Crystal record: SrMgTi2N4 (P4mm)

SrMgTi2N4 was modelled from SrCaTi2N4 (P4mm) by replacing Ca by Mg.

Method
Structure relaxed by r2SCAN in the program VASP. Also run on that structure: G0W0@r2SCAN (VASP) and HLE17 (VASP). Relaxed separately: PBEsol (Quantum ESPRESSO).

Computing times, on virtual CPUs of a shared Intel Xeon server
Method | k-points | One run
r2SCAN (VASP) | 6×6×3 | not given
PBEsol (Quantum ESPRESSO) | 6×6×3 | 1.9 min on 1 CPU
rSCAN (Quantum ESPRESSO) | 6×6×3 | 5.4 min on 2 CPUs
HLE17 (VASP) | 6×6×3 | not given
HSE06 (Quantum ESPRESSO) | 4×4×2 | 2.8 min on 16 CPUs
DSH (VASP) | 4×4×2 | not given
G0W0@r2SCAN (VASP) | 4×4×2 | not given
One run is the wall time to compute the 8-atom cell from scratch, at fixed geometry with those k-points, plus any analysis of its bands, orbitals and charges, which differs between methods. One run of DSH (VASP) leaves out the run for its permittivity.

A machine-learned potential finds that this structure, once disturbed, distorts and gains at least 79 meV per atom. The G0W0@r2SCAN gap is rough, as its basis and k-mesh aren't fully converged. HLE17 is the meta-GGA TPSS with its exchange raised by a quarter and its correlation halved, for band gaps.

Structure
The crystal is tetragonal (P4mm). Its primitive cell in POSCAR format:
SrMgTi2N4
1.0
3.7853 0 0
0 3.7853 0
0 0 7.5488
N Mg Ti Sr
4 1 2 1
Direct
0 0 0.3268
0.5 0.5 0.0039
0.5 0 0.6699
0 0.5 0.6699
0.5 0.5 0.2804
0 0 0.5697
0.5 0.5 0.7564
0 0 0.0019

Sr has 5 N at 2.45 to 2.68 Å; Ti has 5 N at 1.83 to 2.04 Å.

Properties
Band gap (eV): r2SCAN gives 1.19, G0W0@r2SCAN gives 1.94, PBEsol gives 0.73, HLE17 gives 1.07
Formation energy (eV/atom): r2SCAN gives −1.410, PBEsol gives −1.309
Volume per atom (Å³): r2SCAN gives 13.52, PBEsol gives 13.26
Harmonic-mean hole mass (m_e): r2SCAN gives 0.45, PBEsol gives 0.36, HLE17 gives 0.52
Highest TO phonon at Γ (cm⁻¹): PBEsol gives 837

In r2SCAN the gap is direct; the valence edge is mainly N p; the conduction edge is mainly Ti d.

Stability
At 0 K, PBEsol finds it unstable, with imaginary vibration at the zone centre (down to 194i cm⁻¹).